Relaxed structures: SiC

A uniaxial stress strained SiC along [1-100]. Positive strain is tensile. The atoms and the rest of the lattice relaxed, so that the only stress is the imposed one.

SiC (P63mc), -1.2% uniaxial strain along [1-100], relaxed in PBEsol (VASP):
{"group": "Cmc2_1", "cell": {"a": 3.086, "b": 5.267, "c": 5.055}, "sites": [["C", "4a", 0, 0.332, 0.8751], ["Si", "4a", 0, 0.3332, 0.4999]]}

SiC (P63mc), +1.2% uniaxial strain along [1-100], relaxed in PBEsol (VASP):
{"group": "Cmc2_1", "cell": {"a": 3.07, "b": 5.394, "c": 5.045}, "sites": [["C", "4a", 0, 0.3345, 0.3757], ["Si", "4a", 0, 0.3334, 0.9993]]}
